Relaxed structures: GeSiO4

One point defect at a time was put into GeSiO4: Si vacancy; Ge-on-Si antisite; F interstitial. The perfect cell has 24 atoms. Its lattice was held, and the atoms relaxed.

A neutral Si vacancy in GeSiO4 (Cmmm), 24-atom cell, spin-polarized, relaxed in PBEsol:
{"group": "Immm", "cell": {"a": 6.064, "b": 6.13, "c": 11.126}, "sites": [["Ge", "4j", 0, 0.5, 0.1246], ["Ge", "4j", 0, 0.5, 0.3773], ["O", "4e", 0.2019, 0.5, 0.5], ["O", "4f", 0.202, 0.5, 0], ["O", "8l", 0, 0.1847, 0.3769], ["O", "8l", 0, 0.197, 0.1409], ["O", "8m", 0.2049, 0.5, 0.2513], ["Si", "2c", 0, 0, 0.5], ["Si", "4i", 0, 0, 0.2499]]}

A neutral Ge-on-Si antisite in GeSiO4 (Cmmm), 24-atom cell, relaxed in PBEsol:
{"group": "Immm", "cell": {"a": 6.064, "b": 6.13, "c": 11.126}, "sites": [["Ge", "2a", 0, 0, 0], ["Ge", "4j", 0, 0.5, 0.1258], ["Ge", "4j", 0, 0.5, 0.3737], ["O", "4e", 0.1958, 0.5, 0.5], ["O", "4f", 0.2019, 0.5, 0], ["O", "8l", 0, 0.1855, 0.376], ["O", "8l", 0, 0.1908, 0.1319], ["O", "8m", 0.2038, 0.5, 0.2501], ["Si", "2c", 0, 0, 0.5], ["Si", "4i", 0, 0, 0.2527]]}

A neutral F interstitial in GeSiO4 (Cmmm), 24-atom cell, spin-polarized, relaxed in PBEsol:
25
Lattice="0 6.0638 0 6.1301 0 0 -3.0651 -3.0319 -5.5632" pbc="T T T"
O -3.042 1.196 -5.562
F -1.184 -0.767 -4.942
O 1.024 -0.024 -4.204
Ge 2.936 0.013 -4.168
O -1.898 3.014 -4.208
Ge 0.042 2.981 -4.206
O 1.96 2.973 -4.2
O -1.392 0.498 -3.625
O 3.034 -1.263 -2.843
Si 3.071 2.994 -2.849
O 0.01 4.273 -2.836
Si -0.003 0.011 -2.715
O 2.86 1.222 -2.741
O 0.156 1.827 -2.748
O 4.26 3.017 -1.51
O 1.983 3.069 -1.485
Ge 3.105 -0.107 -1.423
O 5.037 -0.118 -1.358
O 1.164 -0.019 -1.355
Ge 0.08 3.048 -1.409
Si 3.183 2.937 -0.17
O 3.384 1.082 -0.111
O 5.944 1.795 -0.031
O 3.055 4.722 -0.016
Si 0.007 6.061 -0.004
